Relaxed structures: MoTe2

In a sheet of MoTe2, one Te atom in 24 was replaced by Se, Sb or Bi. All runs used one cell of 36 atoms, in which the atoms and the in-plane lattice relaxed.

A sheet of MoTe2, relaxed in PBEsol:
36
Lattice="0 12.0958 0 -10.4753 -6.0479 0 0 0 16.6494" pbc="T T F"
Te -8.729 -5.04 6.522
Te -6.984 -2.016 6.522
Te -3.492 -2.016 6.522
Te -8.729 1.008 6.522
Te -5.238 1.008 6.522
Te -1.746 1.008 6.522
Te -6.984 4.032 6.522
Te -3.492 4.032 6.522
Te 0 4.032 6.522
Te -5.238 7.056 6.522
Te -1.746 7.056 6.522
Te 0 10.08 6.522
Mo -6.984 -4.032 8.325
Mo -8.729 -1.008 8.325
Mo -5.238 -1.008 8.325
Mo -1.746 -1.008 8.325
Mo -6.984 2.016 8.325
Mo -3.492 2.016 8.325
Mo 0 2.016 8.325
Mo -8.729 5.04 8.325
Mo -5.238 5.04 8.325
Mo -1.746 5.04 8.325
Mo -3.492 8.064 8.325
Mo 0 8.064 8.325
Te -8.729 -5.04 10.128
Te -6.984 -2.016 10.128
Te -3.492 -2.016 10.128
Te -8.729 1.008 10.128
Te -5.238 1.008 10.128
Te -1.746 1.008 10.128
Te -6.984 4.032 10.128
Te -3.492 4.032 10.128
Te 0 4.032 10.128
Te -5.238 7.056 10.128
Te -1.746 7.056 10.128
Te 0 10.08 10.128

Se substituting for Te in a sheet of MoTe2, 1 in 24, relaxed in PBEsol:
36
Lattice="0 12.0612 0 -10.4453 -6.0306 0 0 0 16.6494" pbc="T T F"
Te -8.704 -5.026 6.445
Te -6.963 -2.011 6.528
Te -3.485 -2.012 6.529
Te -8.704 1.009 6.529
Te -5.223 1.005 6.541
Te -1.74 1.006 6.528
Te -10.444 4.02 6.528
Te -6.965 4.02 6.528
Te -3.478 4.018 6.529
Te -0.001 4.019 6.528
Te -5.223 7.037 6.528
Te -1.741 7.036 6.541
Mo -10.402 -4.046 8.313
Mo -7.007 -4.046 8.313
Mo -8.704 -1.005 8.331
Mo -5.222 -1.013 8.342
Mo -1.741 -1.005 8.331
Mo -10.438 2.014 8.342
Mo -6.97 2.014 8.342
Mo -3.475 2.015 8.342
Mo -5.223 5.025 8.331
Mo -1.741 5.018 8.342
Mo -8.704 5.076 8.313
Mo -3.488 8.045 8.342
Se -8.704 -5.026 9.901
Te -10.433 -2.041 10.131
Te -6.976 -2.041 10.131
Te -3.477 -2.007 10.149
Te -8.704 0.999 10.149
Te -5.223 1.005 10.145
Te -1.708 1.01 10.131
Te -10.425 4.047 10.131
Te -6.984 4.047 10.131
Te -3.487 4.023 10.149
Te -5.255 7.04 10.131
Te -1.741 7.036 10.145

Se substituting for Te in a sheet of MoTe2, 1 in 24, relaxed in r2SCAN+rVV10:
36
Lattice="0 12.2251 0 -10.5873 -6.1126 0 0 0 16.6494" pbc="T T F"
Te -8.823 -5.094 6.448
Te -7.058 -2.039 6.537
Te -3.532 -2.039 6.538
Te -8.823 1.022 6.538
Te -1.764 1.02 6.537
Te -10.586 4.075 6.537
Te -7.06 4.075 6.537
Te -3.526 4.073 6.538
Te -0.001 4.074 6.537
Te -5.294 7.132 6.537
Te -5.294 1.019 6.552
Te -1.765 7.131 6.552
Mo -10.541 -4.102 8.31
Mo -7.104 -4.102 8.31
Mo -8.823 -1.019 8.332
Mo -5.293 -1.028 8.342
Mo -1.765 -1.019 8.332
Mo -10.579 2.041 8.342
Mo -7.066 2.041 8.342
Mo -3.522 2.043 8.342
Mo -8.823 5.147 8.31
Mo -5.294 5.094 8.332
Mo -1.766 5.085 8.342
Mo -3.536 8.155 8.342
Se -8.823 -5.094 9.89
Te -10.574 -2.07 10.123
Te -7.072 -2.07 10.123
Te -3.524 -2.035 10.142
Te -8.823 1.013 10.142
Te -5.294 1.019 10.136
Te -1.729 1.023 10.123
Te -10.566 4.103 10.123
Te -7.08 4.103 10.123
Te -3.534 4.078 10.142
Te -5.329 7.136 10.123
Te -1.765 7.131 10.136

Sb substituting for Te in a sheet of MoTe2, 1 in 24, relaxed in PBEsol:
36
Lattice="0 12.0538 0 -10.4389 -6.0269 0 0 0 16.6494" pbc="T T F"
Te -8.699 -5.022 6.467
Te -6.956 -2.014 6.51
Te -3.477 -2.007 6.529
Te -8.699 1.001 6.529
Te -5.219 1.004 6.519
Te -1.737 1.01 6.51
Te -10.433 4.017 6.51
Te -6.965 4.017 6.51
Te -3.482 4.019 6.529
Te -0.003 4.013 6.51
Te -5.222 7.037 6.51
Te -1.74 7.031 6.519
Mo -10.399 -4.041 8.304
Mo -6.999 -4.041 8.304
Mo -8.699 -1.027 8.323
Mo -5.229 -1.006 8.328
Mo -1.72 -0.993 8.323
Mo -6.956 2.018 8.328
Mo -3.473 2.002 8.328
Mo -5.239 5.034 8.323
Mo -1.73 5.021 8.328
Mo -8.699 5.069 8.304
Mo -3.486 8.029 8.328
Mo -0.003 8.045 8.328
Te -10.427 -2.041 10.131
Te -6.971 -2.041 10.131
Te -3.472 -2.004 10.127
Te -8.699 0.995 10.127
Te -5.219 1.004 10.14
Te -1.707 1.01 10.131
Te -10.417 4.044 10.131
Te -6.981 4.044 10.131
Te -3.488 4.023 10.127
Te -5.253 7.037 10.131
Te -1.74 7.031 10.14
Sb -8.699 -5.022 10.252

Sb substituting for Te in a sheet of MoTe2, 1 in 24, relaxed in r2SCAN+rVV10:
36
Lattice="0 12.2391 0 -10.5994 -6.1196 0 0 0 16.6494" pbc="T T F"
Te -8.833 -5.1 6.489
Te -7.067 -2.04 6.521
Te -3.534 -2.041 6.537
Te -8.833 1.021 6.537
Te -5.3 1.02 6.532
Te -1.766 1.02 6.521
Te -7.066 4.081 6.521
Te -3.532 4.079 6.537
Te 0.001 4.079 6.521
Te -5.3 7.139 6.521
Te -1.767 7.14 6.532
Te 0 10.2 6.521
Mo -10.567 -4.098 8.304
Mo -7.098 -4.098 8.304
Mo -8.833 -1.031 8.324
Mo -5.309 -1.023 8.328
Mo -1.757 -1.014 8.324
Mo -7.064 2.05 8.328
Mo -3.526 2.033 8.328
Mo -8.833 5.137 8.304
Mo -5.309 5.105 8.324
Mo -1.757 5.097 8.328
Mo -3.541 8.153 8.328
Mo -0.002 8.169 8.328
Te -10.586 -2.069 10.12
Te -7.079 -2.069 10.12
Te -3.531 -2.038 10.119
Te -8.833 1.017 10.119
Te -5.3 1.02 10.127
Te -1.735 1.023 10.12
Te -10.581 4.105 10.12
Te -7.085 4.105 10.12
Te -3.536 4.081 10.119
Te -5.331 7.142 10.12
Te -1.767 7.14 10.127
Sb -8.833 -5.1 10.216

Bi substituting for Te in a sheet of MoTe2, 1 in 24, relaxed in PBEsol:
36
Lattice="0 12.0611 0 -10.4452 -6.0305 0 0 0 16.6494" pbc="T T F"
Te -8.704 -5.025 6.484
Te -6.959 -2.017 6.508
Te -3.478 -2.008 6.522
Te -8.704 1.001 6.522
Te -5.223 1.005 6.512
Te -1.738 1.012 6.508
Te -10.437 4.019 6.508
Te -6.971 4.019 6.508
Te -3.486 4.023 6.522
Te -0.005 4.014 6.508
Te -5.226 7.043 6.508
Te -1.741 7.036 6.512
Mo -10.415 -4.038 8.305
Mo -6.993 -4.038 8.305
Mo -8.704 -1.025 8.319
Mo -5.228 -1.005 8.322
Mo -1.724 -0.995 8.319
Mo -6.961 2.015 8.322
Mo -3.479 2.005 8.322
Mo -5.24 5.035 8.319
Mo -1.736 5.026 8.322
Mo -8.704 5.06 8.305
Mo -3.484 8.036 8.322
Mo -0.003 8.045 8.322
Te -10.437 -2.032 10.127
Te -6.972 -2.032 10.127
Te -3.475 -2.006 10.121
Te -8.704 0.997 10.121
Te -5.223 1.005 10.133
Te -1.718 1.009 10.127
Te -10.431 4.039 10.127
Te -6.978 4.039 10.127
Te -3.489 4.024 10.121
Te -5.246 7.039 10.127
Te -1.741 7.036 10.133
Bi -8.704 -5.025 10.375

Bi substituting for Te in a sheet of MoTe2, 1 in 24, relaxed in r2SCAN+rVV10:
36
Lattice="0 12.244 0 -10.6036 -6.122 0 0 0 16.6494" pbc="T T F"
Te -8.836 -5.102 6.505
Te -7.067 -2.044 6.518
Te -3.533 -2.04 6.535
Te -8.836 1.019 6.535
Te -5.302 1.02 6.526
Te -1.766 1.024 6.518
Te -10.6 4.081 6.518
Te -7.073 4.081 6.518
Te -3.536 4.082 6.535
Te -0.002 4.078 6.518
Te -5.304 7.146 6.518
Te -1.767 7.142 6.526
Mo -10.579 -4.095 8.304
Mo -7.093 -4.095 8.304
Mo -8.836 -1.037 8.319
Mo -5.31 -1.022 8.323
Mo -1.753 -1.012 8.319
Mo -7.066 2.049 8.323
Mo -3.529 2.034 8.323
Mo -8.836 5.13 8.304
Mo -5.316 5.11 8.319
Mo -1.759 5.1 8.323
Mo -3.54 8.156 8.323
Mo -0.003 8.171 8.323
Te -10.593 -2.063 10.116
Te -7.08 -2.063 10.116
Te -3.53 -2.038 10.111
Te -8.836 1.015 10.111
Te -5.302 1.02 10.122
Te -1.743 1.022 10.116
Te -10.59 4.101 10.116
Te -7.083 4.101 10.116
Te -3.539 4.084 10.111
Te -5.326 7.144 10.116
Te -1.767 7.142 10.122
Bi -8.836 -5.102 10.341
